Relaxed structures: Pb2HfTiO6

One point defect at a time was put into Pb2HfTiO6: O vacancy (site 1 of 4); Pb vacancy (site 1 of 2); Pb vacancy (site 2 of 2). The perfect cell has 30 atoms. Its lattice was held, and the atoms relaxed.

Pb2HfTiO6 (Cm), relaxed in r2SCAN:
{"group": "Cm", "cell": {"a": 5.93, "b": 5.775, "c": 7.949, "beta": 90.11}, "sites": [["Hf", "2a", 0.0024, 0.5, 0.7468], ["O", "2a", 0.4593, 0, 0.4861], ["O", "2a", 0.4596, 0, 0.0089], ["O", "4b", 0.2153, 0.2498, 0.2481], ["O", "4b", 0.2239, 0.237, 0.7489], ["Pb", "2a", 0.0575, 0, 0.4854], ["Pb", "2a", 0.0576, 0, 0.0031], ["Ti", "2a", 0.0274, 0.5, 0.2468]]}

Pb2HfTiO6 (Cm), relaxed in PBEsol:
{"group": "Cm", "cell": {"a": 5.901, "b": 5.747, "c": 7.92, "beta": 90.06}, "sites": [["Hf", "2a", 0.4983, 0, 0.2531], ["O", "2a", 0.0396, 0.5, 0.9912], ["O", "2a", 0.0398, 0.5, 0.5141], ["O", "4b", 0.2763, 0.2637, 0.2517], ["O", "4b", 0.2824, 0.2508, 0.7523], ["Pb", "2a", 0.445, 0.5, 0.9957], ["Pb", "2a", 0.445, 0.5, 0.5138], ["Ti", "2a", 0.4727, 0, 0.7531]]}

A neutral O vacancy (site 1 of 4) in Pb2HfTiO6 (Cm), 30-atom cell, relaxed in r2SCAN:
29
Lattice="-5.9303 0 -0.0178 0.0089 0 -7.9493 2.9651 -8.662 0.0089" pbc="T T T"
O 0.183 -8.594 -7.856
O -2.752 -5.73 -7.854
O 0.228 -2.802 -7.864
Pb -0.338 -5.992 -7.828
O 1.792 -7.228 -5.973
Ti -3.199 -5.692 -6.008
O -1.414 -4.197 -5.972
Ti -0.138 -2.963 -6.005
Ti -2.832 -0.244 -6.02
O -4.428 -4.305 -5.936
O -1.26 -1.364 -5.933
O -4.224 -1.345 -5.92
Pb -0.324 -6.065 -4.445
Pb -0.16 -0.11 -4.171
O 0.254 -8.559 -4.067
O -2.75 -5.777 -4.104
O 0.204 -2.743 -4.062
Pb -3.333 -2.938 -4.038
Hf -2.956 -5.776 -2.058
Hf 0.039 -8.63 -2.029
O -4.316 -4.237 -1.992
Hf -0.056 -2.948 -2.009
O -4.248 -1.513 -1.987
O 1.635 -7.264 -1.85
O -1.391 -7.188 -1.868
O -1.511 -4.259 -1.922
O -1.288 -1.321 -1.928
Pb -3.265 -2.942 -0.173
Pb 2.793 -8.651 -0.145

A neutral O vacancy (site 1 of 4) in Pb2HfTiO6 (Cm), 30-atom cell, relaxed in PBEsol:
29
Lattice="-5.9013 0 -0.0153 0.012 0 -7.9196 2.9506 -8.6206 0.0077" pbc="T T T"
Pb -0.295 -5.953 -7.859
O 0.066 -8.521 -7.811
O -2.729 -5.707 -7.822
O 0.243 -2.802 -7.825
O 1.757 -7.203 -5.969
Ti -3.181 -5.671 -5.997
Ti -0.132 -2.96 -5.988
Ti -2.808 -0.239 -6.003
O -4.406 -4.28 -5.896
O -1.429 -4.18 -5.941
O -1.256 -1.355 -5.941
O -4.219 -1.343 -5.861
Pb -0.315 -6.04 -4.433
Pb -0.066 -0.099 -4.24
O -2.752 -5.76 -4.089
Pb -3.305 -2.929 -4.052
O 0.255 -8.516 -4.048
O 0.18 -2.718 -4.043
Hf -2.946 -5.753 -2.056
Hf 0.059 -8.596 -2.026
O -4.3 -4.218 -1.976
Hf -0.047 -2.922 -2.001
O -4.256 -1.49 -1.964
O -1.395 -7.156 -1.872
O -1.497 -4.251 -1.886
O 1.6 -7.213 -1.772
O -1.315 -1.334 -1.831
Pb 2.872 -8.615 -0.157
Pb -3.201 -2.927 -0.185

A neutral Pb vacancy (site 1 of 2) in Pb2HfTiO6 (Cm), 30-atom cell, relaxed in r2SCAN:
29
Lattice="-5.9303 0 -0.0178 0.0089 0 -7.9493 2.9651 -8.662 0.0089" pbc="T T T"
O -2.661 -5.827 -7.888
Pb -0.269 -5.732 -7.913
Pb -3.234 -2.93 -7.922
O 0.304 -2.835 -7.879
O -2.946 0 -7.857
O -1.005 -4.48 -6.079
O -3.97 -4.182 -6.087
Ti -3.051 -5.815 -6.002
Ti -0.085 -2.847 -5.993
Ti -3.296 0 -5.985
O -1.433 -7.203 -5.835
O 1.508 -6.953 -5.795
O -1.457 -1.709 -5.804
O -4.398 -1.459 -5.844
Pb -0.31 -5.838 -4.088
O -2.665 -5.499 -4.071
O 0.3 -3.163 -4.062
Pb -3.275 -2.824 -4.097
O -2.776 0 -4.149
Pb -0.445 0 -4.098
O 1.571 -7.219 -2.25
O -1.395 -1.443 -2.259
O -1.315 -7.154 -2.221
O -4.28 -1.508 -2.23
Hf -2.946 -5.822 -1.987
Hf 0.019 -2.84 -1.978
O -4.193 -4.228 -1.857
Hf -2.935 0 -1.941
O -1.228 -4.434 -1.848

A neutral Pb vacancy (site 1 of 2) in Pb2HfTiO6 (Cm), 30-atom cell, relaxed in PBEsol:
29
Lattice="-5.9013 0 -0.0153 0.012 0 -7.9196 2.9506 -8.6206 0.0077" pbc="T T T"
O -2.651 -5.834 -7.855
Pb -0.243 -5.722 -7.889
Pb -3.194 -2.898 -7.896
O 0.3 -2.787 -7.847
O -2.93 0 -7.824
O -1.006 -4.47 -6.078
O -3.957 -4.15 -6.085
Ti -3.028 -5.775 -5.981
Ti -0.078 -2.846 -5.974
Ti -3.281 0 -5.947
O -1.445 -7.175 -5.79
O 1.488 -6.907 -5.762
O -1.463 -1.713 -5.769
O -4.396 -1.446 -5.797
Pb -0.28 -5.81 -4.079
O -2.654 -5.423 -4.054
Pb -3.23 -2.81 -4.086
O -2.76 0 -4.13
Pb -0.415 0 -4.086
O 0.296 -3.198 -4.046
O 1.557 -7.177 -2.256
O -1.394 -1.444 -2.264
O -1.316 -7.125 -2.239
O -4.267 -1.495 -2.247
Hf -2.924 -5.786 -1.977
Hf 0.027 -2.834 -1.969
Hf -2.916 0 -1.938
O -1.224 -4.418 -1.808
O -4.175 -4.203 -1.816

A neutral Pb vacancy (site 2 of 2) in Pb2HfTiO6 (Cm), 30-atom cell, relaxed in r2SCAN:
29
Lattice="-5.9303 0 -0.0178 0.0089 0 -7.9493 2.9651 -8.662 0.0089" pbc="T T T"
Pb -0.31 -5.837 -7.894
O -2.662 -5.507 -7.911
O 0.303 -3.155 -7.902
Pb -3.275 -2.825 -7.902
Pb -0.441 0 -7.878
O -2.77 0 -7.838
O 1.511 -6.962 -6.158
O -1.455 -1.7 -6.167
O -1.428 -7.202 -6.137
O -4.394 -1.46 -6.146
Ti -3.053 -5.82 -5.986
Ti -0.088 -2.842 -5.977
Ti -3.292 0 -6.003
O -1.011 -4.474 -5.896
O -3.976 -4.188 -5.905
O -2.665 -5.822 -4.096
Pb -0.275 -5.732 -4.072
Pb -3.24 -2.93 -4.081
O 0.3 -2.84 -4.087
O -2.949 0 -4.129
O -1.221 -4.44 -2.168
O -4.186 -4.222 -2.177
Hf -2.945 -5.821 -2.05
Hf -2.934 0 -2.098
Hf 0.021 -2.841 -2.041
O -1.318 -7.158 -1.805
O 1.569 -7.218 -1.761
O -4.283 -1.504 -1.814
O -1.396 -1.444 -1.769

A neutral Pb vacancy (site 2 of 2) in Pb2HfTiO6 (Cm), 30-atom cell, relaxed in PBEsol:
29
Lattice="-5.9013 0 -0.0153 0.012 0 -7.9196 2.9506 -8.6206 0.0077" pbc="T T T"
Pb -0.276 -5.809 -7.853
O -2.649 -5.425 -7.883
O 0.302 -3.195 -7.875
Pb -3.227 -2.811 -7.86
O -2.754 0 -7.809
Pb -0.409 0 -7.844
O 1.489 -6.912 -6.152
O -1.462 -1.709 -6.159
O -1.443 -7.174 -6.14
O -4.394 -1.447 -6.147
Ti -3.03 -5.777 -5.959
Ti -0.08 -2.844 -5.951
Ti -3.279 0 -5.994
O -1.01 -4.467 -5.851
O -3.961 -4.153 -5.859
O -2.656 -5.831 -4.082
Pb -3.201 -2.898 -4.052
O 0.295 -2.789 -4.075
O -2.935 0 -4.116
Pb -0.25 -5.723 -4.044
O -1.217 -4.423 -2.197
O -4.168 -4.198 -2.205
Hf -2.916 0 -2.082
Hf -2.923 -5.786 -2.043
Hf 0.028 -2.835 -2.035
O -1.319 -7.128 -1.771
O -4.27 -1.493 -1.778
O 1.555 -7.175 -1.741
O -1.395 -1.445 -1.748
